Crystal record: LuNi6Zn6 (P6/mmm)

The starting structure is that of LuFe6Sn6 (P6/mmm), with Fe replaced by Ni, and Sn replaced by Zn.

VASP relaxed the atoms and the lattice in PBE, with PBE PAW potentials (Ni_pv, Zn, Lu_3), a 520 eV cutoff, Gaussian smearing of 0.1 eV and 6×6×3 k-points along the computed cell's own vectors. The spins are collinear and spin–orbit coupling is left out, so no moment has an orbital part. An atom's moment is the part within a sphere round it, so the atoms' moments needn't add up to the cell's.

Computing times, on virtual CPUs of a shared server
Method | k-points | Work | Runs | Total CPU time
PBE (VASP) | 6×6×3 | 1 cell of 13 atoms, relaxed | 5 | 3.4 h
A total includes any relaxation, mostly from another method's geometry, and further runs for band edges, spin states, other properties or references, whose cells and meshes can differ.

The PBE formation energy is against the pure elements, each relaxed by the same method, and has no fitted corrections. In a test on known compounds, such values lay typically 0.05 eV per atom from measured enthalpies, and over 0.18 in one case of ten. It doesn't show whether the crystal is stable against other compounds.

Net spin moment of the 13-atom cell: PBE gives 0.00 μB
Formation energy: PBE gives −0.277 eV/atom
Volume: PBE gives 13.51 Å³ per atom

In PBE the state given has no atom with a moment of 0.1 μB or more, and no gap or one of under 0.1 eV. Its spins started with sizes of 1.5 μB on Ni. The crystal was first relaxed from a start with parallel spins, and two other patterns of signs were then tried at that geometry. Both ended with much the same moments as the first. An order that wasn't tried may lie lower. The relaxation kept the symmetry of the atoms and their starting spins. Any distortions of under 0.02 Å were then averaged out.

The crystal is hexagonal (P6/mmm). Its 13-atom cell in POSCAR format:
LuNi6Zn6
1.0
4.9705 0 0
-2.4852 4.3046 0
0 0 8.2116
Ni Zn Lu
6 6 1
Direct
0.5 0 0.7554
0 0.5 0.7554
0.5 0.5 0.7554
0.5 0 0.2446
0 0.5 0.2446
0.5 0.5 0.2446
0.3333 0.6667 0
0.6667 0.3333 0
0.3333 0.6667 0.5
0.6667 0.3333 0.5
0 0 0.6576
0 0 0.3424
0 0 0

Spin moments in μB, in the same order of atoms:
PBE: 0.00 0.00 0.00 0.00 0.00 0.00 0.00 0.00 0.00 0.00 0.00 0.00 0.00